Relaxed structures: Hf2CuZnSi4

In Hf2CuZnSi4, one Zn atom in 4 was replaced by Al, Ga or Cd. All runs used one cell of 32 atoms, in which the atoms and the lattice relaxed.

Al substituting for Zn in Hf2CuZnSi4 (P-4m2), 1 in 4, relaxed in PBEsol (VASP):
{"group": "I-4m2", "cell": {"a": 7.339, "c": 17.866}, "sites": [["Al", "2a", 0, 0, 0], ["Cu", "8g", 0.248, 0.248, 0], ["Hf", "8i", 0, 0.2486, 0.3661], ["Hf", "8i", 0, 0.2503, 0.8662], ["Si", "2c", 0, 0.5, 0.25], ["Si", "2d", 0, 0.5, 0.75], ["Si", "4e", 0, 0, 0.2501], ["Si", "8h", 0.2496, 0.2504, 0.25], ["Si", "8i", 0, 0.2506, 0.593], ["Si", "8i", 0, 0.2519, 0.0963], ["Zn", "2b", 0, 0, 0.5], ["Zn", "4f", 0, 0.5, 0.0006]]}

Ga substituting for Zn in Hf2CuZnSi4 (P-4m2), 1 in 4, relaxed in PBEsol (VASP):
{"group": "I-4m2", "cell": {"a": 7.339, "c": 17.86}, "sites": [["Cu", "8g", 0.2492, 0.2492, 0], ["Ga", "2a", 0, 0, 0], ["Hf", "8i", 0, 0.2483, 0.3662], ["Hf", "8i", 0, 0.2499, 0.8661], ["Si", "2c", 0, 0.5, 0.25], ["Si", "2d", 0, 0.5, 0.75], ["Si", "4e", 0, 0, 0.2501], ["Si", "8h", 0.25, 0.25, 0.25], ["Si", "8i", 0, 0.2511, 0.593], ["Si", "8i", 0, 0.2519, 0.0967], ["Zn", "2b", 0, 0, 0.5], ["Zn", "4f", 0, 0.5, 0.0008]]}

Cd substituting for Zn in Hf2CuZnSi4 (P-4m2), 1 in 4, relaxed in PBEsol (VASP):
{"group": "I-4m2", "cell": {"a": 7.356, "c": 17.995}, "sites": [["Cd", "2a", 0, 0, 0], ["Cu", "8g", 0.245, 0.245, 0.5], ["Hf", "8i", 0, 0.2477, 0.3653], ["Hf", "8i", 0, 0.2514, 0.8651], ["Si", "2c", 0, 0.5, 0.25], ["Si", "2d", 0, 0.5, 0.75], ["Si", "4e", 0, 0, 0.2499], ["Si", "8h", 0.2495, 0.2505, 0.75], ["Si", "8i", 0, 0.2508, 0.5934], ["Si", "8i", 0, 0.2548, 0.0992], ["Zn", "2b", 0, 0, 0.5], ["Zn", "4f", 0, 0.5, 0.0015]]}
